Computed properties of Sr2PdCu (R3m)

Sr2PdCu was modelled from Sr2NiCu (R3m) by replacing Ni by Pd.

Structure relaxed by PBEsol in our DFT code. Relaxed separately: the hybrid HSE06 (our DFT code), the machine-learned potential MACE-MPA-0 and r2SCAN (our DFT code).

Computing times, on virtual CPUs of a shared AMD EPYC server
Method | k-points | One run
PBEsol (our DFT code) | 10×10×10 | 50 s on 1 CPU
r2SCAN (our DFT code) | 10×10×10 | 54 s on 1 CPU
SCAN+rVV10 (VASP) | 10×10×10 | not given
HSE06 (our DFT code) | 8×8×8 | 64 s on 8 CPUs
MACE-MPA-0 | n/a | under 1 s on 1 CPU
One run is the wall time to compute the 4-atom cell from scratch, at fixed geometry with those k-points, plus any analysis of its bands, orbitals and charges, which differs between methods.

HSE06 tends to make a metal's bands too wide and its moments too large, so a GGA is often nearer to measurement. The density of states is a broadened average over interpolated bands, and can be 20% or more from the value at the Fermi level itself.

data_Sr2PdCu
_symmetry_space_group_name_H-M 'R3m'
_symmetry_Int_Tables_number 160
_cell_length_a 4.34
_cell_length_b 4.34
_cell_length_c 22.849
_cell_angle_alpha 90
_cell_angle_beta 90
_cell_angle_gamma 120
loop_
_atom_site_label
_atom_site_fract_x
_atom_site_fract_y
_atom_site_fract_z
Pd1 0 0 0.4181
Cu1 0 0 0.752
Sr1 0 0 0.001
Sr2 0 0 0.1691

Formation energy (eV/atom): PBEsol gives −0.312, HSE06 gives −0.399, MACE-MPA-0 gives −0.362, r2SCAN gives −0.356
Volume per atom (Å³): PBEsol gives 31.06, HSE06 gives 32.92, MACE-MPA-0 gives 32.94, r2SCAN gives 32.32
Bulk modulus (GPa): PBEsol gives 26, MACE-MPA-0 gives 20, r2SCAN gives 26
Density of states at E_F (states/eV per atom): PBEsol gives 0.65, HSE06 gives 0.59, r2SCAN gives 0.65
Shear modulus (GPa): PBEsol gives 11, MACE-MPA-0 gives 10, r2SCAN gives 11
Debye temperature from elasticity (K): PBEsol gives 163, MACE-MPA-0 gives 157, r2SCAN gives 162
Highest phonon at Γ (cm⁻¹): PBEsol gives 201, HSE06 gives 184, MACE-MPA-0 gives 176, r2SCAN gives 192

It has no band gap in PBEsol. It has none in HSE06 either.

At 0 K, PBEsol finds no imaginary vibration at the zone centre.